SrMg5Se5S (Cm)

SrMg5Se5S was derived from SrCa5Se6 (C2/m) by replacing Ca by Mg, then replacing 16.7% of the Se by S in an ordered pattern.

The geometry is from HSE06 (VASP, 450 eV cutoff) under symmetry constraints. Values from r2SCAN (VASP) and the machine-learned potential PET-OMAD-S follow a separate relaxation.

Computing times, on virtual CPUs of a shared AMD EPYC server
Method | k-points | One run
HSE06 (VASP) | 3×3×3 | not given
r2SCAN (VASP) | 4×4×4 | not given
SCAN+rVV10 (VASP) | 4×4×4 | not given
GLLB-SC (GPAW) | 4×4×4 | 2.2 min on 2 CPUs
ωB97X (VASP) | 3×3×2 | not given
PET-OMAD-S | n/a | under 1 s on 1 CPU
One run is the wall time to compute the 12-atom cell from scratch, at fixed geometry with those k-points, plus any analysis of its bands, orbitals and charges, which differs between methods. Semilocal runs correct the energies, forces and stresses of HSE06 (VASP) for a coarse k-mesh, and a single run's time leaves them out.

The formation energy's elemental references include the S8 molecule. The HSE06 k-mesh is coarse, which can put its gap about 0.05 eV off.

data_SrMg5Se5S
_symmetry_space_group_name_H-M 'Cm'
_symmetry_Int_Tables_number 8
_cell_length_a 6.809
_cell_length_b 11.823
_cell_length_c 6.795
_cell_angle_alpha 90
_cell_angle_beta 109.22
_cell_angle_gamma 90
loop_
_atom_site_label
_atom_site_fract_x
_atom_site_fract_y
_atom_site_fract_z
Mg1 0.5089 0 0.4956
Mg2 0.0035 0.3346 0.0034
Mg3 0.4935 0.3384 0.4995
S1 0.7372 0 0.2677
Se1 0.2641 0 0.7316
Se2 0.2671 0.1783 0.2576
Se3 0.233 0.3223 0.7399
Sr1 0.9956 0 0.0045

At 0 K, PET-OMAD-S finds no imaginary vibration at the zone centre. Its HSE06 energy of mixing from SrMg5Se6 and SrMg5S6 in the C2/m structure is +7 meV/atom.

Band gap (eV): HSE06 gives 3.14, r2SCAN gives 2.89
Formation energy (eV/atom): HSE06 gives −1.519, r2SCAN gives −1.591, PET-OMAD-S gives −1.399
Volume per atom (Å³): HSE06 gives 21.52, r2SCAN gives 21.63, PET-OMAD-S gives 21.25
Bulk modulus (GPa): PET-OMAD-S gives 61

In HSE06 the gap is nearly direct; the valence edge is mainly Se p. ωB97X typically makes a semiconductor's gap 4.2 eV too wide. The hybrid ωB97X in the program VASP disagrees on the band gap, giving 7.77 eV. GLLB-SC in the program GPAW disagrees on the band gap, giving 4.41 eV.